Relaxed structures: CuCo2CrO4

Biaxial strain was applied to CuCo2CrO4 in the (001) plane. Positive strain is tensile. Indices refer to the conventional cell of the ordered crystal (C2/m). The atoms and the rest of the lattice relaxed, so that the only stress is the imposed one.

CuCo2CrO4 (C2/m), +0.8% biaxial strain in the (001) plane, spin-polarized, relaxed in PBEsol (VASP):
{"group": "C2/m", "cell": {"a": 11.569, "b": 2.87, "c": 4.89, "beta": 99.04}, "sites": [["Co", "4i", 0.2495, 0.5, 0.2499], ["Cr", "2d", 0, 0.5, 0.5], ["Cu", "2a", 0, 0, 0], ["O", "4i", 0.1647, 0, 0.0529], ["O", "4i", 0.1654, 0.5, 0.554]]}

CuCo2CrO4 (C2/m), +1.6% biaxial strain in the (001) plane, spin-polarized, relaxed in PBEsol (VASP):
{"group": "C2/m", "cell": {"a": 11.663, "b": 2.893, "c": 4.859, "beta": 99.78}, "sites": [["Co", "4i", 0.2496, 0.5, 0.2501], ["Cr", "2d", 0, 0.5, 0.5], ["Cu", "2a", 0, 0, 0], ["O", "4i", 0.1648, 0, 0.0517], ["O", "4i", 0.1652, 0.5, 0.5522]]}

CuCo2CrO4 (C2/m), +2.4% biaxial strain in the (001) plane, spin-polarized, relaxed in PBEsol (VASP):
{"group": "C2/m", "cell": {"a": 11.758, "b": 2.916, "c": 4.829, "beta": 100.43}, "sites": [["Co", "4i", 0.2497, 0.5, 0.2502], ["Cr", "2d", 0, 0.5, 0.5], ["Cu", "2a", 0, 0, 0], ["O", "4i", 0.1649, 0, 0.0507], ["O", "4i", 0.165, 0.5, 0.5507]]}

CuCo2CrO4 (C2/m), +2.4% biaxial strain in the (001) plane, other dimensions held, spin-polarized, relaxed in PBEsol (VASP):
{"group": "C2/m", "cell": {"a": 11.756, "b": 2.916, "c": 4.921, "beta": 98.47}, "sites": [["Co", "4i", 0.2497, 0.5, 0.25], ["Cr", "2d", 0, 0.5, 0.5], ["Cu", "2a", 0, 0, 0], ["O", "4i", 0.1656, 0, 0.0553], ["O", "4i", 0.1656, 0.5, 0.5559]]}
